Crystal record: AgBiF4 (I41md)

The starting structure is a calculated one from the Alexandria database (agm003734377).

Our DFT code relaxed the cell in PBEsol, with our DFT code's soft PAW datasets, plane waves to 420 eV, Gaussian smearing of 0.02 eV. That geometry also served for the hybrid HSE06 (our DFT code) and the hybrid HISS+SOC (our DFT code).

Computing times, on virtual CPUs of a shared AMD EPYC server
Method | k-points | One run
PBEsol (our DFT code) | 5×5×5 | 34 s on 1 CPU
r2SCAN (VASP) | 5×5×5 | not given
HLE17 (VASP) | 5×5×5 | not given
HSE06 (our DFT code) | 3×3×3 | 83 s on 1 CPU
HISS+SOC (our DFT code) | 3×3×3 | 3.6 min on 4 CPUs
One run is the wall time to compute the 12-atom cell from scratch, at fixed geometry with those k-points, plus any analysis of its bands, orbitals and charges, which differs between methods. Semilocal runs correct the energies, forces and stresses of HSE06 (our DFT code) and HISS+SOC (our DFT code) for a coarse k-mesh, and a single run's time leaves them out.

HISS is a doubly range-separated hybrid on PBE, with exact exchange only at middle range. The HSE06 k-mesh is coarse, which can put its gap about 0.05 eV off.

The crystal is tetragonal (I41md). Its primitive cell in POSCAR format:
AgBiF4
1.0
3.8351 3.8351 -3.7018
-3.8351 -3.8351 -3.7018
-3.8351 3.8351 3.7018
F Ag Bi
8 2 2
Direct
0.167 0.9778 0.1892
0.2278 0.917 0.6892
0.7885 0.9778 0.8108
0.2278 0.5385 0.3108
0.7198 0.5163 0.2035
0.7663 0.4698 0.7035
0.3127 0.5163 0.7965
0.7663 0.0627 0.2965
0.2518 0.2518 0
0.5018 0.0018 0.5
0.7603 0.7603 0
0.0103 0.5103 0.5

Ag has 6 F at 2.39 to 2.50 Å; Bi has 6 F at 2.17 to 2.39 Å.

Property | Method and value
Band gap (eV) | PBEsol gives 2.91, HSE06 gives 4.75, HISS+SOC gives 4.52
Formation energy (eV/atom) | PBEsol gives −1.846
Volume per atom (Å³) | PBEsol gives 18.15
Harmonic-mean electron mass (m_e) | PBEsol gives 2.066, HISS+SOC gives 1.390
Harmonic-mean hole mass (m_e) | HISS+SOC gives 1.72
Highest TO phonon at Γ (cm⁻¹) | PBEsol gives 458

In PBEsol the gap is nearly direct; the valence edge is mainly Ag d and F p; the conduction edge is mainly Bi p and Ag s.

At 0 K, PBEsol finds a vibration that is very soft or unstable.